Monoclinic VTi2Se4Te2 from first principles

This crystal was modelled from VPt2Se4Te2 (C2/m; itself made from PtSe2 by substitution) by replacing Pt by Ti.

How was it computed?
We optimised the atoms and lattice with plane-wave r2SCAN+rVV10 in our DFT code, keeping the symmetry. We then ran the hybrid HSE06 (our DFT code) on the result. For comparison we relaxed it with rVV10 (our DFT code).

Computing times, on virtual CPUs of a shared AMD EPYC server
Method | k-points | One run
r2SCAN+rVV10 (our DFT code) | 6×6×6 | 2 min on 2 CPUs
rVV10 (our DFT code) | 6×6×6 | 78 s on 2 CPUs
r2SCAN+SOC (VASP) | 6×6×6 | not given
TPSS (VASP) | 6×6×6 | not given
HSE06 (our DFT code) | 6×6×6 | 1.8 min on 16 CPUs
PBEsol+DMFT (w2dynamics) | 6×6×6 | not given
One run is the wall time to compute the 9-atom cell from scratch, at fixed geometry with those k-points, plus any analysis of its bands, orbitals and charges, which differs between methods. DMFT's k-points and times are for primitive cells, which can have fewer atoms, and one run covers its bands and all the iterations of its loop.

The cell's proportions changed by 23% as it relaxed. r2SCAN+rVV10 tends to overstate a metal's moments. HSE06 tends to make a metal's bands too wide and its moments too large, so a GGA is often nearer to measurement. Bulk VTi2Se4Te2 was computed with parallel spins. At its relaxed geometry under rVV10, the lower of two antiparallel starts ends within 15 meV per magnetic atom, so the true order is left open. That test may not hold for r2SCAN+rVV10, which finds much larger moments.

Where are the atoms?
data_VTi2Se4Te2
_symmetry_space_group_name_H-M 'C2/m'
_symmetry_Int_Tables_number 12
_cell_length_a 6.197
_cell_length_b 10.717
_cell_length_c 6.343
_cell_angle_alpha 90
_cell_angle_beta 91.31
_cell_angle_gamma 90
loop_
_atom_site_label
_atom_site_fract_x
_atom_site_fract_y
_atom_site_fract_z
V1 0 0 0
Se1 0.1739 0.164 0.2384
Te1 0.673 0 0.2757
Ti1 0 0.3248 0

What is known of its stability?
At 0 K, r2SCAN+rVV10 finds no imaginary vibration at the zone centre.

What does the calculation predict?
Property | r2SCAN+rVV10 | HSE06 | rVV10
Formation energy (eV/atom) | −0.991 | n/a | −0.778
Spin moment per atom (μB) | 0.17 | 0.16 | 0.15
Volume per atom (Å³) | 23.40 | n/a | 23.99
Bulk modulus (GPa) | n/a | n/a | 36

It has no band gap in r2SCAN+rVV10. It has none in HSE06 either. Dynamical mean-field theory (PBEsol+DMFT in w2dynamics; U = 3.7 eV and J = 0.57 eV on Ti d; U = 4.9 eV and J = 0.64 eV on V d; a static U of 3 eV on Se p and 2 eV on Te p) describes the paramagnet at 600 K. Such results depend on U and J, and some true Mott insulators stay metals. The paramagnet is a metal whose quasiparticles are damped, so its mass enhancement is rough. It has a mass enhancement of 1.9 and unscreened d moments of up to 1.3 μB.